Relaxed structures: TiW

One point defect at a time was put into TiW: Ti vacancy (12-fold site); H interstitial; O interstitial. The perfect cell has 32 atoms. Its lattice was held, and the atoms relaxed.

A neutral Ti vacancy (12-fold site) in TiW (R3), 32-atom cell, relaxed in r2SCAN:
{"group": "R3", "cell": {"a": 14.33, "c": 8.778}, "sites": [["Ti", "9b", 0.0049, 0.8769, 0.2472], ["Ti", "9b", 0.0371, 0.3358, 0.5855], ["Ti", "9b", 0.039, 0.8342, 0.5817], ["Ti", "9b", 0.1645, 0.8274, 0.3436], ["Ti", "9b", 0.1791, 0.1472, 0.9249], ["W", "3a", 0, 0, 0.4895], ["W", "9b", 0.0006, 0.1263, 0.7384], ["W", "9b", 0.007, 0.6256, 0.7446], ["W", "9b", 0.0451, 0.2191, 0.0942], ["W", "9b", 0.1633, 0.8292, 0.8258], ["W", "9b", 0.1703, 0.4551, 0.0818]]}

A neutral Ti vacancy (12-fold site) in TiW (R3), 32-atom cell, relaxed in PBEsol:
{"group": "R3", "cell": {"a": 14.231, "c": 8.714}, "sites": [["Ti", "9b", 0.0044, 0.8769, 0.2474], ["Ti", "9b", 0.0378, 0.3358, 0.5842], ["Ti", "9b", 0.0393, 0.8337, 0.5816], ["Ti", "9b", 0.1645, 0.8278, 0.3427], ["Ti", "9b", 0.1793, 0.1476, 0.9254], ["W", "3a", 0, 0, 0.4915], ["W", "9b", 0.0003, 0.1269, 0.7385], ["W", "9b", 0.007, 0.6264, 0.7451], ["W", "9b", 0.0444, 0.2182, 0.0938], ["W", "9b", 0.1636, 0.8299, 0.8265], ["W", "9b", 0.1702, 0.4553, 0.0817]]}

A neutral H interstitial in TiW (R3), 32-atom cell, relaxed in r2SCAN:
{"group": "R3", "cell": {"a": 14.33, "c": 8.778}, "sites": [["H", "3a", 0, 0, 0.2663], ["Ti", "3a", 0, 0, 0.0072], ["Ti", "9b", 0.0007, 0.8678, 0.2488], ["Ti", "9b", 0.0017, 0.3702, 0.2494], ["Ti", "9b", 0.0355, 0.8318, 0.5826], ["Ti", "9b", 0.1666, 0.3334, 0.3407], ["Ti", "9b", 0.1684, 0.7039, 0.5829], ["W", "3a", 0, 0, 0.4908], ["W", "9b", 0.0006, 0.5004, 0.49], ["W", "9b", 0.0026, 0.6235, 0.7478], ["W", "9b", 0.0028, 0.1227, 0.7477], ["W", "9b", 0.0433, 0.2129, 0.0806], ["W", "9b", 0.1684, 0.4551, 0.0818]]}

A neutral H interstitial in TiW (R3), 32-atom cell, relaxed in PBEsol:
{"group": "R3", "cell": {"a": 14.231, "c": 8.714}, "sites": [["H", "3a", 0, 0, 0.2649], ["Ti", "3a", 0, 0, 0.0066], ["Ti", "9b", 0.0007, 0.8681, 0.2486], ["Ti", "9b", 0.0017, 0.3709, 0.2494], ["Ti", "9b", 0.0363, 0.832, 0.5825], ["Ti", "9b", 0.1666, 0.3336, 0.3393], ["Ti", "9b", 0.1683, 0.7046, 0.5829], ["W", "3a", 0, 0, 0.4923], ["W", "9b", 0.0007, 0.5004, 0.4918], ["W", "9b", 0.0024, 0.6241, 0.7478], ["W", "9b", 0.0027, 0.1231, 0.7479], ["W", "9b", 0.0426, 0.2123, 0.0807], ["W", "9b", 0.1684, 0.4559, 0.0818]]}

A neutral O interstitial in TiW (R3), 32-atom cell, relaxed in r2SCAN:
33
Lattice="-7.1652 4.1368 -2.9258 -7.1652 -4.1368 2.9258 0 8.2737 2.9258" pbc="T T T"
W -7.184 8.17 -1.483
W -6.271 2.619 -0.759
W -9.048 4.056 -0.692
W -6.223 5.565 -0.53
Ti -0.026 0.07 0.02
Ti -4.516 0.478 0.73
Ti -8.95 2.026 0.727
Ti -4.472 3.638 0.713
Ti -11.616 3.678 0.666
Ti -5.397 8.216 0.678
Ti -8.059 9.887 0.667
Ti -11.614 0.422 0.791
Ti -1.98 2.02 0.753
Ti -8.113 6.631 0.771
W -7.183 4.047 1.512
W -10.739 10.272 1.468
W -3.624 10.26 1.466
W -6.148 -1.488 1.975
W -9.026 -0.042 2.157
W -6.324 1.502 2.24
W -9.842 4.685 2.186
W -2.635 4.653 2.175
W -5.332 6.15 2.18
W -12.581 6.164 2.227
W -9.885 7.706 2.219
W -2.72 7.727 2.208
Ti -10.734 2.081 2.909
Ti -7.183 8.331 2.87
Ti -3.646 2.105 2.951
O -7.183 -2.128 3.602
Ti -8.064 5.745 3.561
Ti -8.07 2.525 3.701
Ti -5.385 4.113 3.676

A neutral O interstitial in TiW (R3), 32-atom cell, relaxed in PBEsol:
33
Lattice="-7.1154 4.1081 -2.9046 -7.1154 -4.1081 2.9046 0 8.2161 2.9046" pbc="T T T"
W -6.23 2.594 -0.745
W -8.977 4.035 -0.678
W -6.175 5.522 -0.517
Ti -0.025 0.076 0.026
Ti -4.485 0.479 0.719
Ti -8.882 2.013 0.722
Ti -1.974 2.005 0.74
Ti -11.541 3.635 0.677
Ti -4.442 3.602 0.716
Ti -5.357 8.162 0.674
Ti -8.003 9.815 0.666
Ti -11.537 0.431 0.773
Ti -8.064 6.59 0.756
W -0.021 4.002 1.426
W -3.606 10.2 1.446
W -7.133 4.027 1.507
W -10.656 10.214 1.453
W -6.107 -1.476 1.955
W -8.956 -0.046 2.134
W -6.28 1.493 2.219
W -9.782 4.645 2.176
W -2.615 4.612 2.163
W -12.503 6.121 2.204
W -5.287 6.106 2.163
W -9.819 7.662 2.193
W -2.698 7.68 2.187
Ti -7.131 8.265 2.84
Ti -10.654 2.055 2.89
Ti -3.623 2.079 2.931
Ti -8.017 5.7 3.547
O -7.128 -2.106 3.588
Ti -5.343 4.086 3.649
Ti -8.012 2.515 3.672
